Relaxed structures: SnPb5S3Te3

In SnPb5S3Te3, a fraction x of the Te atoms was replaced by Se. Every composition used one cell of 12 atoms with 3 of these sites, and the atoms and the lattice relaxed.

SnPb5S3Te3 (Cm), relaxed in r2SCAN (VASP):
{"group": "Cm", "cell": {"a": 23.25, "b": 4.407, "c": 7.663, "beta": 107.97}, "sites": [["Pb", "2a", 0.0122, 0, 0.9801], ["Pb", "2a", 0.173, 0, 0.8254], ["Pb", "2a", 0.1736, 0.5, 0.3733], ["Pb", "2a", 0.3426, 0.5, 0.196], ["Pb", "2a", 0.4991, 0, 0.5378], ["S", "2a", 0.0816, 0.5, 0.8917], ["S", "2a", 0.2427, 0.5, 0.7362], ["S", "2a", 0.4009, 0.5, 0.5791], ["Sn", "2a", 0.3377, 0, 0.67], ["Te", "2a", 0.0715, 0, 0.4048], ["Te", "2a", 0.2465, 0, 0.2407], ["Te", "2a", 0.4185, 0, 0.0649]]}

SnPb5S3Te2Se (Cm), relaxed in PBEsol (VASP):
{"group": "Cm", "cell": {"a": 22.452, "b": 4.305, "c": 7.388, "beta": 108.81}, "sites": [["Pb", "2a", 0.0093, 0, 0.9699], ["Pb", "2a", 0.1679, 0.5, 0.3314], ["Pb", "2a", 0.1734, 0, 0.8375], ["Pb", "2a", 0.3304, 0.5, 0.1628], ["Pb", "2a", 0.4883, 0, 0.5235], ["S", "2a", 0.0944, 0.5, 0.9276], ["S", "2a", 0.2534, 0.5, 0.7504], ["S", "2a", 0.4047, 0.5, 0.5792], ["Se", "2a", 0.2511, 0, 0.2581], ["Sn", "2a", 0.3284, 0, 0.6599], ["Te", "2a", 0.0765, 0, 0.4175], ["Te", "2a", 0.4222, 0, 0.0821]]}

SnPb5S3TeSe2 (Cm), relaxed in PBEsol (VASP):
{"group": "Cm", "cell": {"a": 22.178, "b": 4.27, "c": 7.36, "beta": 109.31}, "sites": [["Pb", "2a", 0.0097, 0, 0.9849], ["Pb", "2a", 0.1637, 0.5, 0.3406], ["Pb", "2a", 0.1705, 0, 0.8286], ["Pb", "2a", 0.3296, 0.5, 0.1723], ["Pb", "2a", 0.4955, 0, 0.5229], ["S", "2a", 0.0929, 0.5, 0.9203], ["S", "2a", 0.2541, 0.5, 0.7452], ["S", "2a", 0.4105, 0.5, 0.5807], ["Se", "2a", 0.0777, 0, 0.4152], ["Se", "2a", 0.2464, 0, 0.2517], ["Sn", "2a", 0.3292, 0, 0.6583], ["Te", "2a", 0.42, 0, 0.0793]]}

SnPb5S3Se3 (Cm), relaxed in r2SCAN (VASP):
{"group": "Cm", "cell": {"a": 22.254, "b": 4.276, "c": 7.436, "beta": 109.17}, "sites": [["Pb", "2a", 0.0048, 0, 0.0236], ["Pb", "2a", 0.1669, 0.5, 0.0029], ["Pb", "2a", 0.1717, 0, 0.5144], ["Pb", "2a", 0.3342, 0.5, 0.5153], ["Pb", "2a", 0.4979, 0, 0.4903], ["S", "2a", 0.0846, 0.5, 0.2456], ["S", "2a", 0.2491, 0.5, 0.744], ["S", "2a", 0.4088, 0.5, 0.2277], ["Se", "2a", 0.0782, 0, 0.735], ["Se", "2a", 0.25, 0, 0.2394], ["Se", "2a", 0.4175, 0, 0.7505], ["Sn", "2a", 0.3364, 0, 0.0113]]}

SnPb5S3Se3 (Cm), relaxed in PBEsol (VASP):
{"group": "Cm", "cell": {"a": 21.953, "b": 4.227, "c": 7.317, "beta": 109.45}, "sites": [["Pb", "2a", 0.0045, 0.5, 0.5201], ["Pb", "2a", 0.1654, 0, 0.4951], ["Pb", "2a", 0.3302, 0.5, 0.4919], ["Pb", "2a", 0.3342, 0, 0.0047], ["Pb", "2a", 0.4961, 0.5, 0.9797], ["S", "2a", 0.0896, 0, 0.764], ["S", "2a", 0.2477, 0, 0.2431], ["S", "2a", 0.4131, 0, 0.7426], ["Se", "2a", 0.0813, 0.5, 0.2417], ["Se", "2a", 0.2495, 0.5, 0.7548], ["Se", "2a", 0.4213, 0.5, 0.2595], ["Sn", "2a", 0.1671, 0.5, 0.0026]]}
